Relaxed structures: Ti2Nb3N5

Films of Ti2Nb3N5 with (001) faces were cut to different thicknesses. Each has the bulk's composition, and bare surfaces. Indices refer to the conventional cell of the ordered crystal (C2/m). On the cubic axes of the simpler crystal in which Ti and Nb aren't told apart, (001) is of the type {210}. The in-plane lattice was held at the bulk's, and all atoms relaxed.

Ti2Nb3N5 (C2/m), relaxed in r2SCAN+D3(BJ)-ATM:
{"group": "C2/m", "cell": {"a": 9.637, "b": 4.319, "c": 6.864, "beta": 134.55}, "sites": [["N", "2a", 0, 0, 0], ["N", "4i", 0.1105, 0.5, 0.4139], ["N", "4i", 0.1882, 0, 0.773], ["Nb", "2b", 0, 0.5, 0], ["Nb", "4i", 0.1977, 0.5, 0.8117], ["Ti", "4i", 0.0953, 0, 0.3861]]}

The (001) surface of Ti2Nb3N5 (C2/m), 4.8 Å film, relaxed in r2SCAN:
10
Lattice="4.3272 0 0 -2.1636 4.8286 0 0 0 16.9866" pbc="T T F"
N 0 0.998 6.514
Ti 2.164 1.007 6.763
N 2.164 2.872 7.419
Nb 0 2.765 7.544
Nb 0 0.008 8.493
N 2.164 0.008 8.493
Nb 2.164 2.079 9.442
N 0 1.972 9.568
Ti 0 3.837 10.224
N 2.164 3.846 10.473

The (001) surface of Ti2Nb3N5 (C2/m), 4.8 Å film, relaxed in PBEsol:
10
Lattice="4.3094 0 0 -2.1547 4.8046 0 0 0 16.9866" pbc="T T F"
N 0 0.993 6.528
Ti 2.155 1.013 6.774
N 2.155 2.869 7.432
Nb 0 2.765 7.561
Nb 0 0.008 8.493
N 2.155 0.008 8.493
Nb 2.155 2.055 9.426
N 0 1.95 9.555
Ti 0 3.807 10.213
N 2.155 3.827 10.458

The (001) surface of Ti2Nb3N5 (C2/m), 4.8 Å film, relaxed in r2SCAN+D3(BJ)-ATM:
10
Lattice="4.3195 0 0 -2.1597 4.8187 0 0 0 16.9866" pbc="T T F"
N 0 0.994 6.513
Ti 2.16 1.002 6.762
N 2.16 2.866 7.418
Nb 0 2.761 7.544
Nb 0 0.008 8.493
N 2.16 0.008 8.493
Nb 2.16 2.073 9.442
N 0 1.968 9.569
Ti 0 3.832 10.224
N 2.16 3.84 10.474

The (001) surface of Ti2Nb3N5 (C2/m), 9.7 Å film, relaxed in r2SCAN+D3(BJ)-ATM:
20
Lattice="4.3195 0 0 -2.1597 4.8187 0 0 0 21.8341" pbc="T T F"
N 0 0.975 6.553
Ti 2.16 0.995 6.764
N 2.16 2.833 7.265
Nb 0 2.743 7.608
Nb 2.16 4.599 8.384
N 2.16 0.018 8.487
Nb 2.16 2.01 9.425
N 0 1.884 9.51
Ti 0 3.903 10.39
N 2.16 3.892 10.487
N 2.16 0.95 11.347
Ti 0 0.939 11.444
N 0 2.958 12.324
Nb 2.16 2.832 12.409
N 0 0.005 13.347
Nb 2.16 0.243 13.45
Nb 0 2.099 14.226
N 2.16 2.008 14.57
Ti 2.16 3.847 15.07
N 0 3.866 15.281

The (001) surface of Ti2Nb3N5 (C2/m), 14.5 Å film, relaxed in r2SCAN:
30
Lattice="4.3272 0 0 -2.1636 4.8286 0 0 0 26.6816" pbc="T T F"
N 0 0.963 6.519
Ti 2.164 0.978 6.725
N 2.164 2.813 7.243
Nb 0 2.735 7.555
Nb 2.164 4.591 8.347
N 2.164 0.018 8.45
Nb 2.164 2.017 9.414
N 0 1.869 9.457
Ti 0 3.893 10.345
N 2.164 3.914 10.47
N 2.164 0.968 11.343
Ti 0 0.933 11.44
N 0 2.922 12.214
Nb 2.164 2.861 12.456
N 0 0.015 13.341
Nb 2.164 0.015 13.341
Nb 0 1.998 14.225
N 2.164 1.938 14.468
Ti 2.164 3.926 15.242
N 0 3.892 15.338
N 0 0.945 16.211
Ti 2.164 0.966 16.337
N 2.164 2.99 17.224
Nb 0 2.842 17.267
N 2.164 0.013 18.231
Nb 0 0.268 18.334
Nb 2.164 2.124 19.127
N 0 2.047 19.438
Ti 0 3.882 19.957
N 2.164 3.897 20.162

The (001) surface of Ti2Nb3N5 (C2/m), 14.5 Å film, relaxed in PBEsol:
30
Lattice="4.3094 0 0 -2.1547 4.8046 0 0 0 26.6816" pbc="T T F"
N 0 0.971 6.569
Ti 2.155 0.996 6.787
N 2.155 2.827 7.324
Nb 0 2.737 7.623
Nb 2.155 4.61 8.398
N 2.155 0.016 8.494
N 0 1.865 9.502
Nb 2.155 1.99 9.474
Ti 0 3.866 10.378
N 2.155 3.896 10.489
Ti 0 0.939 11.446
N 2.155 0.954 11.37
N 0 2.903 12.248
Nb 2.155 2.86 12.442
N 0 0.015 13.341
Nb 2.155 0.015 13.341
Nb 0 1.975 14.239
N 2.155 1.932 14.433
Ti 2.155 3.897 15.236
N 0 3.881 15.312
N 0 0.94 16.193
Ti 2.155 0.97 16.304
Nb 0 2.845 17.207
N 2.155 2.97 17.179
N 2.155 0.015 18.188
Nb 0 0.225 18.284
Nb 2.155 2.098 19.059
N 0 2.008 19.358
Ti 0 3.839 19.894
N 2.155 3.864 20.113

The (001) surface of Ti2Nb3N5 (C2/m), 14.5 Å film, relaxed in r2SCAN+D3(BJ)-ATM:
30
Lattice="4.3195 0 0 -2.1597 4.8187 0 0 0 26.6816" pbc="T T F"
N 0 0.96 6.527
Ti 2.16 0.976 6.735
N 2.16 2.81 7.255
Nb 0 2.732 7.567
Nb 2.16 4.587 8.36
N 2.16 0.018 8.46
Nb 2.16 2.014 9.424
N 0 1.866 9.467
Ti 0 3.884 10.351
N 2.16 3.907 10.478
N 2.16 0.964 11.347
Ti 0 0.933 11.44
N 0 2.915 12.217
Nb 2.16 2.855 12.456
N 0 0.015 13.341
Nb 2.16 0.015 13.341
Nb 0 1.994 14.225
N 2.16 1.935 14.465
Ti 2.16 3.917 15.242
N 0 3.886 15.335
N 0 0.943 16.203
Ti 2.16 0.966 16.33
N 2.16 2.984 17.214
Nb 0 2.836 17.257
N 2.16 0.012 18.221
Nb 0 0.263 18.321
Nb 2.16 2.118 19.115
N 0 2.04 19.427
Ti 0 3.873 19.947
N 2.16 3.889 20.155

The (001) surface of Ti2Nb3N5 (C2/m), 19.4 Å film, relaxed in r2SCAN:
40
Lattice="4.3272 0 0 -2.1636 4.8286 0 0 0 31.5291" pbc="T T F"
N 0 0.916 6.493
Ti 2.164 0.924 6.7
N 2.164 2.758 7.227
Nb 0 2.698 7.515
Nb 2.164 4.552 8.308
N 0 4.816 8.43
N 0 1.827 9.417
Nb 2.164 1.979 9.412
Ti 0 3.846 10.298
N 2.164 3.887 10.43
N 2.164 0.931 11.348
Ti 0 0.88 11.39
N 0 2.842 12.149
Nb 2.164 2.894 12.414
N 0 0.063 13.33
Nb 0 4.707 13.318
Nb 0 2.07 14.216
N 2.164 1.887 14.376
Ti 2.164 3.889 15.241
N 0 3.901 15.375
N 0 0.966 16.154
Ti 2.164 0.978 16.289
N 2.164 2.98 17.153
Nb 0 2.797 17.313
Nb 0 0.16 18.211
N 0 4.804 18.199
Nb 2.164 1.973 19.115
N 0 2.025 19.38
Ti 0 3.987 20.139
N 2.164 3.936 20.181
N 2.164 0.98 21.1
Ti 0 1.021 21.231
Nb 2.164 2.888 22.117
N 0 3.04 22.112
N 0 0.051 23.099
Nb 2.164 0.315 23.221
Nb 0 2.169 24.014
N 2.164 2.109 24.302
Ti 2.164 3.943 24.829
N 0 3.951 25.037

The (001) surface of Ti2Nb3N5 (C2/m), 19.4 Å film, relaxed in PBEsol:
40
Lattice="4.3094 0 0 -2.1547 4.8046 0 0 0 31.5291" pbc="T T F"
N 0 0.963 6.567
Ti 2.155 0.983 6.786
N 2.155 2.811 7.327
Nb 0 2.729 7.614
Nb 2.155 4.602 8.394
N 2.155 0.013 8.495
N 0 1.854 9.493
Nb 2.155 1.985 9.483
Ti 0 3.856 10.37
N 2.155 3.894 10.482
N 2.155 0.946 11.382
Ti 0 0.917 11.451
N 0 2.866 12.223
Nb 2.155 2.879 12.435
Nb 0 4.75 13.336
N 0 0.04 13.352
Nb 0 2.014 14.254
N 2.155 1.898 14.398
Ti 2.155 3.868 15.24
N 0 3.886 15.351
N 0 0.957 16.178
Ti 2.155 0.974 16.289
N 2.155 2.945 17.131
Nb 0 2.829 17.275
Nb 0 0.093 18.193
N 0 4.802 18.177
Nb 2.155 1.964 19.094
N 0 1.977 19.306
Ti 0 3.926 20.078
N 2.155 3.897 20.147
N 2.155 0.949 21.047
Ti 0 0.987 21.159
Nb 2.155 2.857 22.046
N 0 2.989 22.036
N 0 0.025 23.034
Nb 2.155 0.241 23.135
Nb 0 2.114 23.915
N 2.155 2.031 24.202
Ti 2.155 3.86 24.743
N 0 3.88 24.962

The (001) surface of Ti2Nb3N5 (C2/m), 19.4 Å film, relaxed in r2SCAN+D3(BJ)-ATM:
40
Lattice="4.3195 0 0 -2.1597 4.8187 0 0 0 31.5291" pbc="T T F"
N 0 0.916 6.507
Ti 2.16 0.924 6.716
N 2.16 2.757 7.244
Nb 0 2.698 7.532
Nb 2.16 4.549 8.328
N 0 4.808 8.447
N 0 1.826 9.433
Nb 2.16 1.976 9.427
Ti 0 3.838 10.31
N 2.16 3.881 10.443
Ti 0 0.882 11.399
N 2.16 0.93 11.357
N 0 2.839 12.157
Nb 2.16 2.888 12.421
N 0 0.062 13.335
Nb 0 4.701 13.323
Nb 0 2.064 14.22
N 2.16 1.885 14.38
Ti 2.16 3.881 15.242
N 0 3.894 15.376
N 0 0.963 16.153
Ti 2.16 0.976 16.287
N 2.16 2.972 17.149
Nb 0 2.793 17.309
Nb 0 0.156 18.206
N 0 4.795 18.194
Nb 2.16 1.969 19.108
N 0 2.018 19.372
Ti 0 3.975 20.131
N 2.16 3.927 20.172
N 2.16 0.976 21.086
Ti 0 1.018 21.219
Nb 2.16 2.881 22.102
N 0 3.031 22.097
N 0 0.049 23.082
Nb 2.16 0.308 23.201
Nb 0 2.159 23.997
N 2.16 2.1 24.285
Ti 2.16 3.933 24.814
N 0 3.941 25.022
